Crystal record: AlSc2Zr (P4/mmm)

This crystal was built from MgSc2Zr (P4/mmm) by replacing Mg by Al.

r2SCAN: meta-GGA DFT (our DFT code), gave the structure
PBEsol: plane-wave DFT (our DFT code), relaxed for itself

Computing times, on virtual CPUs of a shared AMD EPYC server
Method | k-points | One run
r2SCAN (our DFT code) | 11×11×4 | 21 s on 1 CPU
PBEsol (our DFT code) | 11×11×4 | 13 s on 1 CPU
r2SCAN+SOC (VASP) | 11×11×4 | not given
HSE06 (our DFT code) | 9×9×3 | 35 s on 2 CPUs
HSE12s+SOC (our DFT code) | 9×9×3 | 86 s on 6 CPUs
One run is the wall time to compute the 4-atom cell from scratch, at fixed geometry with those k-points, plus any analysis of its bands, orbitals and charges, which differs between methods.

The plasma energy is the unscreened one, from the bands' slopes on the Fermi surface, which was sampled on a fine grid of its own, and not on the k-mesh. It is not the plasmon's energy, which is shifted by transitions between bands. Among metals that have been measured, Drude fits to optical data mostly come within 10% of such values for simple and noble metals. They are up to about 40% lower for transition metals and their compounds, and lower still for strongly correlated ones. The mean over directions is a root mean square. The resistivity is only the part that phonons cause in a perfect, ordered crystal, by the Boltzmann equation with harmonic phonons and no thermal expansion. In tests, half of 74 compounds measured 1.1 to 2 times r2SCAN's value, or 1.2 to 2.1 times PBEsol's, in part from their defects. A quarter measured more, carbides often several times as much, and a few about a third less than was computed. With a mean free path under about 3 nm a real metal's resistivity begins to saturate. That is left out, and may be why PBEsol puts titanium's and vanadium's about 25% high. The mean over directions is the inverse of the mean conductivity, and is near a polycrystal's value.

The crystal is tetragonal (P4/mmm). Its primitive cell in extended XYZ format, in Å:
4
Lattice="3.272 0 0 0 3.272 0 0 0 8.1142" pbc="T T T"
Al 1.636 1.636 0
Sc 0 0 1.851
Sc 0 0 6.263
Zr 1.636 1.636 4.057

Property | r2SCAN | PBEsol
Formation energy (eV/atom) | −0.267 | −0.249
Volume per atom (Å³) | 21.72 | 20.94
Resistivity from phonons at 300 K (mean over directions), in μΩ cm | n/a | 46.1
Drude plasma energy (mean over directions), in eV | 3.74 | 3.73

It has no band gap in r2SCAN, and the states at the Fermi level are mainly Sc d and Zr d. It has none in HSE06 or HSE12s+SOC either.

At 0 K, r2SCAN finds an imaginary vibration in a supercell of 128 atoms, which may only come from too few k-points, though PBEsol finds no imaginary vibration in a supercell of 128 atoms.